Computed properties of Rb2LiHgF6 (Fm-3m)

The starting structure is a calculated one from the Alexandria database (agm004485997).

Structure relaxed by PBEsol in the program Quantum ESPRESSO. Relaxed separately: the machine-learned potential SevenNet-0 and r2SCAN (VASP).

Computing times, on virtual CPUs of a shared Intel Xeon server
Method | k-points | One run
PBEsol (Quantum ESPRESSO) | 7×7×7 | 87 s on 2 CPUs
r2SCAN (VASP) | 7×7×7 | not given
r2SCAN-L (VASP) | 7×7×7 | not given
SevenNet-0 | n/a | under 1 s on 1 CPU
One run is the wall time to compute the 10-atom cell from scratch, at fixed geometry with those k-points, plus any analysis of its bands, orbitals and charges, which differs between methods.

The density of states is a broadened average over interpolated bands, and can be 20% or more from the value at the Fermi level itself.

The crystal is cubic (Fm-3m). Its primitive cell in JSON:
{"lattice_angstrom": [[0.0, 4.2333, 4.2333], [4.2333, 0.0, 4.2333], [4.2333, 4.2333, 0.0]], "species": ["Li", "F", "F", "F", "F", "F", "F", "Rb", "Rb", "Hg"], "fractional": [[0.0, 0.0, 0.0], [0.7578, 0.2422, 0.2422], [0.2422, 0.7578, 0.7578], [0.2422, 0.7578, 0.2422], [0.7578, 0.2422, 0.7578], [0.2422, 0.2422, 0.7578], [0.7578, 0.7578, 0.2422], [0.25, 0.25, 0.25], [0.75, 0.75, 0.75], [0.5, 0.5, 0.5]]}

Formation energy (eV/atom): PBEsol gives −2.181, SevenNet-0 gives −2.183, r2SCAN gives −2.375
Volume per atom (Å³): PBEsol gives 15.17, SevenNet-0 gives 16.26, r2SCAN gives 15.14
Bulk modulus (GPa): PBEsol gives 43, SevenNet-0 gives 33
Density of states within 0.4 eV of E_F (states/eV per atom): PBEsol gives 0.46, r2SCAN gives 0.46

It has no band gap in PBEsol, and the states at the Fermi level are mainly F p and Hg d. Local-orbital LDA in the program SIESTA disagrees on the bulk modulus, giving 62 GPa. The hybrid HSE06 in the program VASP has no result, as it failed a test of convergence.

At 0 K, PBEsol finds no imaginary vibration at the zone centre.